Relaxed structures: CoNi4Cu3

One point defect at a time was put into CoNi4Cu3: Ni-on-Co antisite; Cu-on-Co antisite; Ni vacancy (next to 8 Cu and 4 Ni). The perfect cell has 32 atoms. Its lattice was held, and the atoms relaxed.

A neutral Ni-on-Co antisite in CoNi4Cu3 (P2/m), 32-atom cell, spin-polarized, relaxed in PBEsol:
{"group": "C2/m", "cell": {"a": 8.593, "b": 9.841, "c": 9.159, "beta": 117.69}, "sites": [["Co", "2d", 0, 0.5, 0.5], ["Co", "4h", 0, 0.2531, 0.5], ["Cu", "4g", 0, 0.1251, 0], ["Cu", "4g", 0, 0.375, 0], ["Cu", "8j", 0.212, 0.125, 0.7498], ["Cu", "8j", 0.2131, 0.3751, 0.7514], ["Ni", "2c", 0, 0, 0.5], ["Ni", "4e", 0.25, 0.25, 0], ["Ni", "4i", 0.0389, 0, 0.2533], ["Ni", "4i", 0.039, 0.5, 0.2549], ["Ni", "4i", 0.2499, 0, 0.9993], ["Ni", "8j", 0.0387, 0.2501, 0.2546], ["Ni", "8j", 0.2495, 0.1249, 0.4993]]}

A neutral Ni-on-Co antisite in CoNi4Cu3 (P2/m), 32-atom cell, spin-polarized, relaxed in r2SCAN:
{"group": "C2/m", "cell": {"a": 8.631, "b": 9.883, "c": 9.209, "beta": 117.58}, "sites": [["Co", "2d", 0, 0.5, 0.5], ["Co", "4h", 0, 0.2525, 0.5], ["Cu", "4g", 0, 0.1252, 0], ["Cu", "4g", 0, 0.375, 0], ["Cu", "8j", 0.213, 0.1247, 0.7511], ["Cu", "8j", 0.2145, 0.3749, 0.7526], ["Ni", "2c", 0, 0, 0.5], ["Ni", "4e", 0.25, 0.25, 0], ["Ni", "4i", 0.0384, 0.5, 0.2551], ["Ni", "4i", 0.0387, 0, 0.254], ["Ni", "4i", 0.2497, 0, 0.9995], ["Ni", "8j", 0.0389, 0.2504, 0.2555], ["Ni", "8j", 0.2489, 0.1244, 0.4995]]}

A neutral Cu-on-Co antisite in CoNi4Cu3 (P2/m), 32-atom cell, spin-polarized, relaxed in PBEsol:
{"group": "C2/m", "cell": {"a": 8.593, "b": 9.841, "c": 9.159, "beta": 117.69}, "sites": [["Co", "2d", 0, 0.5, 0.5], ["Co", "4h", 0, 0.2566, 0.5], ["Cu", "2c", 0, 0, 0.5], ["Cu", "4g", 0, 0.1252, 0], ["Cu", "4g", 0, 0.3751, 0], ["Cu", "8j", 0.2116, 0.1255, 0.7496], ["Cu", "8j", 0.213, 0.3753, 0.7521], ["Ni", "4e", 0.25, 0.25, 0], ["Ni", "4i", 0.0393, 0, 0.2517], ["Ni", "4i", 0.0402, 0.5, 0.2556], ["Ni", "4i", 0.2499, 0.5, 0.0011], ["Ni", "8j", 0.0389, 0.2499, 0.2546], ["Ni", "8j", 0.2498, 0.1259, 0.4988]]}

A neutral Cu-on-Co antisite in CoNi4Cu3 (P2/m), 32-atom cell, spin-polarized, relaxed in r2SCAN (doubtful):
{"group": "C2/m", "cell": {"a": 8.631, "b": 9.883, "c": 9.209, "beta": 117.58}, "sites": [["Co", "2d", 0, 0.5, 0.5], ["Co", "4h", 0, 0.2556, 0.5], ["Cu", "2c", 0, 0, 0.5], ["Cu", "4g", 0, 0.1254, 0], ["Cu", "4g", 0, 0.3751, 0], ["Cu", "8j", 0.2126, 0.125, 0.751], ["Cu", "8j", 0.2143, 0.375, 0.7532], ["Ni", "4e", 0.25, 0.25, 0], ["Ni", "4i", 0.039, 0, 0.2518], ["Ni", "4i", 0.0396, 0.5, 0.256], ["Ni", "4i", 0.2499, 0.5, 0.0006], ["Ni", "8j", 0.0391, 0.2501, 0.2555], ["Ni", "8j", 0.2492, 0.1254, 0.4989]]}

A neutral Ni vacancy (next to 8 Cu and 4 Ni) in CoNi4Cu3 (P2/m), 32-atom cell, spin-polarized, relaxed in PBEsol:
{"group": "C2/m", "cell": {"a": 8.593, "b": 9.841, "c": 9.159, "beta": 117.69}, "sites": [["Co", "4f", 0.25, 0.25, 0.5], ["Co", "4i", 0.2484, 0.5, 0.4985], ["Cu", "8j", 0.0376, 0.3758, 0.2463], ["Cu", "8j", 0.0376, 0.1252, 0.2494], ["Cu", "8j", 0.2464, 0.3761, 0.0013], ["Ni", "2a", 0, 0, 0], ["Ni", "4g", 0, 0.2491, 0], ["Ni", "4h", 0, 0.1253, 0.5], ["Ni", "4h", 0, 0.3753, 0.5], ["Ni", "4i", 0.2097, 0, 0.7444], ["Ni", "4i", 0.2104, 0.5, 0.7471], ["Ni", "8j", 0.2115, 0.2502, 0.7472]]}

A neutral Ni vacancy (next to 8 Cu and 4 Ni) in CoNi4Cu3 (P2/m), 32-atom cell, spin-polarized, relaxed in r2SCAN:
{"group": "C2/m", "cell": {"a": 8.631, "b": 9.883, "c": 9.209, "beta": 117.58}, "sites": [["Co", "4f", 0.25, 0.25, 0.5], ["Co", "4i", 0.2486, 0.5, 0.4988], ["Cu", "8j", 0.0366, 0.1252, 0.248], ["Cu", "8j", 0.0367, 0.3759, 0.2447], ["Cu", "8j", 0.2466, 0.376, 0.0014], ["Ni", "2a", 0, 0, 0], ["Ni", "4g", 0, 0.2488, 0], ["Ni", "4h", 0, 0.125, 0.5], ["Ni", "4h", 0, 0.3756, 0.5], ["Ni", "4i", 0.209, 0, 0.7436], ["Ni", "4i", 0.21, 0.5, 0.7469], ["Ni", "8j", 0.2112, 0.2503, 0.7466]]}
